Relaxed structures: Sn2SbSe4

Films of Sn2SbSe4 with (100) faces were cut to different thicknesses. Each has the bulk's composition, and bare surfaces. Indices refer to the conventional cell of the ordered crystal (Fdd2). The in-plane lattice was held at the bulk's, and all atoms relaxed.

Sn2SbSe4 (Fdd2), relaxed in PBEsol (VASP):
{"group": "Fdd2", "cell": {"a": 13.811, "b": 13.862, "c": 8.134}, "sites": [["Sb", "8a", 0, 0, 0.0184], ["Se", "16b", 0.0812, 0.3725, 0.7337], ["Se", "16b", 0.0855, 0.3753, 0.2555], ["Sn", "16b", 0.0014, 0.2338, 0.4995]]}

The (100) surface of Sn2SbSe4 (Fdd2), 3.5 Å film, relaxed in r2SCAN (VASP):
7
Lattice="8.0976 0.0135 0 -3.9376 7.0758 0 0 0 15.3623" pbc="T T F"
Se 0.646 3.584 6.226
Sn -2.021 3.671 6.395
Se -1.367 6.433 6.859
Sb 0.878 1.497 7.681
Se 6.283 1.944 8.503
Sn 4.191 0.026 8.968
Se 2.814 2.312 9.136

The (100) surface of Sn2SbSe4 (Fdd2), 3.5 Å film, relaxed in PBEsol (VASP):
7
Lattice="8.0362 -0.0003 0 -3.9197 7.0154 0 0 0 15.3623" pbc="T T F"
Sn 5.929 3.595 6.449
Se 0.558 3.739 6.359
Se -1.454 6.327 6.867
Sb 0.916 1.561 7.681
Se 6.232 1.817 8.496
Sn 0.246 6.929 8.914
Se 2.992 2.311 9.003

The (100) surface of Sn2SbSe4 (Fdd2), 6.9 Å film, relaxed in r2SCAN (VASP):
14
Lattice="8.0976 0.0135 0 -3.9376 7.0758 0 0 0 18.8151" pbc="T T F"
Se 6.545 0.923 6.436
Se 0.496 4.296 6.384
Sn 6.065 3.46 7.368
Sn 0.566 6.811 7.568
Sb 1.073 2.053 7.814
Se 3.409 2.705 8.845
Se -2.57 6.308 9.139
Se -0.601 2.77 9.676
Se 1.44 6.243 9.97
Sb -0.896 5.591 11.001
Sn 2.535 3.273 11.247
Sn 4.096 6.998 11.447
Se 2.464 0.759 12.431
Se 4.576 4.461 12.379

The (100) surface of Sn2SbSe4 (Fdd2), 6.9 Å film, relaxed in PBEsol (VASP):
14
Lattice="8.0362 -0.0003 0 -3.9197 7.0154 0 0 0 18.8151" pbc="T T F"
Se 6.54 0.941 6.548
Se 0.45 4.283 6.465
Sn 6.006 3.471 7.529
Sn 0.52 6.802 7.738
Sb 0.963 1.97 7.75
Se 3.429 2.59 8.733
Se -2.488 6.222 9.035
Se -0.528 2.714 9.78
Se 1.469 6.097 10.082
Sn 2.479 3.294 11.078
Sb -0.996 5.478 11.065
Sn 4.046 6.979 11.286
Se 4.58 4.449 12.267
Se 2.41 0.776 12.35

The (100) surface of Sn2SbSe4 (Fdd2), 10.4 Å film, relaxed in r2SCAN (VASP):
21
Lattice="8.0976 0.0135 0 -3.9376 7.0758 0 0 0 22.2679" pbc="T T F"
Se 6.799 0.681 6.424
Se 0.74 4.146 6.383
Sn -1.665 3.185 7.252
Sn 0.641 6.662 7.354
Sb 1.68 1.654 7.861
Se -2.507 6.237 9.031
Se 3.734 2.592 9.134
Se -0.142 2.577 9.702
Se 1.577 6.07 9.93
Sn 7.94 0.183 11.073
Sb -0.758 5.601 11.134
Sn 2.305 3.49 11.195
Se 2.45 0.792 12.338
Se 4.399 4.677 12.566
Se 6.459 0.993 13.134
Se 0.65 4.384 13.237
Sb 2.704 5.818 14.407
Sn 3.423 0.264 14.914
Sn 5.673 3.645 15.016
Se 3.296 2.736 15.844
Se -2.76 6.199 15.884

The (100) surface of Sn2SbSe4 (Fdd2), 10.4 Å film, relaxed in PBEsol (VASP):
21
Lattice="8.0362 -0.0003 0 -3.9197 7.0154 0 0 0 22.2679" pbc="T T F"
Se 0.543 4.191 6.511
Se 6.612 0.891 6.556
Sn -1.891 3.385 7.496
Sn 0.485 6.761 7.572
Sb 1.246 1.749 7.782
Se 3.544 2.472 8.949
Se -2.533 6.173 9.033
Se -0.301 2.628 9.818
Se 1.563 6.085 9.984
Sn 2.248 3.479 11.082
Sb -0.784 5.512 11.134
Sn 7.919 0.152 11.186
Se 2.492 0.825 12.283
Se 4.499 4.526 12.45
Se 0.646 4.307 13.235
Se 6.407 0.791 13.318
Sb 2.977 5.448 14.486
Sn 3.607 0.214 14.696
Sn 5.935 3.508 14.772
Se 3.531 2.698 15.712
Se -2.584 6.026 15.757
